Computed properties of NbTiS4 (P-3m1)

NbTiS4 was built from NbSnS4 (P-3m1; itself made from SnS2 by substitution) by replacing Sn by Ti.

Method
r2SCAN+D3(BJ): meta-GGA DFT (VASP), gave the structure
PBE+D3(BJ): plane-wave DFT (VASP), relaxed for itself

Computing times, on virtual CPUs of a shared server
Method | k-points | One run
r2SCAN+D3(BJ) (VASP) | 13×13×4 | not given
r2SCAN+D3(BJ) (GPAW) | 13×13×4 | 3 min on 8 CPUs
PBE+D3(BJ) (VASP) | 13×13×4 | not given
r2SCAN+rVV10 (VASP) | 13×13×4 | not given
One run is the wall time to compute the 6-atom cell from scratch, at fixed geometry with those k-points, plus any analysis of its bands, orbitals and charges, which differs between methods.

The density of states is a broadened average over interpolated bands, and can be 20% or more from the value at the Fermi level itself. The formation energy's elemental references include the S8 molecule.

Structure
The crystal is trigonal (P-3m1). Its primitive cell in extended XYZ format, in Å:
6
Lattice="1.6923 -2.9311 0 1.6923 2.9311 0 0 0 11.5347" pbc="T T T"
S 1.692 -0.977 1.414
S 1.692 0.977 4.251
S 1.692 -0.977 7.283
S 1.692 0.977 10.12
Nb 0 0 5.767
Ti 0 0 0

Properties
Formation energy (eV/atom): r2SCAN+D3(BJ) gives −1.412, PBE+D3(BJ) gives −1.278
Volume per atom (Å³): r2SCAN+D3(BJ) gives 19.07, PBE+D3(BJ) gives 18.07
Density of states at E_F (states/eV per atom): r2SCAN+D3(BJ) gives 0.38, PBE+D3(BJ) gives 0.41

It has no band gap in r2SCAN+D3(BJ).